Hf2Mn3Ni (P63/mmc)

The starting structure is that of Zr2V3Ru (P63/mmc), with Ru replaced by Ni, Zr replaced by Hf, and V replaced by Mn.

Method
VASP relaxed the atoms and the lattice in PBE, with PBE PAW potentials (Mn_pv, Ni_pv, Hf_pv), a 520 eV cutoff, Gaussian smearing of 0.1 eV and 6×6×3 k-points along the computed cell's own vectors. The spins are collinear and spin–orbit coupling is left out, so no moment has an orbital part. An atom's moment is the part within a sphere round it, so the atoms' moments needn't add up to the cell's.

Computing times, on virtual CPUs of a shared server
Method | k-points | Work | Runs | Total CPU time
PBE (VASP) | 6×6×3 | 1 cell of 12 atoms, relaxed | 6 | 13 h
A total includes any relaxation, mostly from another method's geometry, and further runs for band edges, spin states, other properties or references, whose cells and meshes can differ.

The PBE formation energy is against the pure elements, each relaxed by the same method, and has no fitted corrections. In a test on known compounds, such values lay typically 0.05 eV per atom from measured enthalpies, and over 0.18 in one case of ten. It doesn't show whether the crystal is stable against other compounds.

Structure
The crystal is hexagonal (P63/mmc). Its 12-atom cell in fractional coordinates:
a, b, c = 4.79, 4.79, 8.379 Å; α, β, γ = 90°, 90°, 120°
Mn 0.1703 0.3405 0.75
Mn 0.6595 0.8297 0.75
Mn 0.1703 0.8297 0.75
Mn 0.8297 0.6595 0.25
Mn 0.3405 0.1703 0.25
Mn 0.8297 0.1703 0.25
Ni 0 0 0
Ni 0 0 0.5
Hf 0.6667 0.3333 0.9293
Hf 0.3333 0.6667 0.0707
Hf 0.3333 0.6667 0.4293
Hf 0.6667 0.3333 0.5707

Spin moments in μB, in the same order of atoms:
PBE: 0.00 0.00 0.00 0.00 0.00 0.00 0.00 0.00 0.00 0.00 0.00 0.00

Results
Net spin moment of the 12-atom cell: PBE gives 0.00 μB
Formation energy: PBE gives −0.298 eV/atom
Volume: PBE gives 13.88 Å³ per atom

In PBE the state given has no atom with a moment of 0.1 μB or more, and no gap or one of under 0.1 eV. Its spins started with sizes of 4 μB on Mn and 1.5 μB on Ni. The crystal was first relaxed from a start with parallel spins, and two other patterns of signs were then tried at that geometry. Both ended with much the same moments as the first. An order that wasn't tried may lie lower. The relaxation kept the symmetry of the atoms and their starting spins. Any distortions of under 0.02 Å were then averaged out.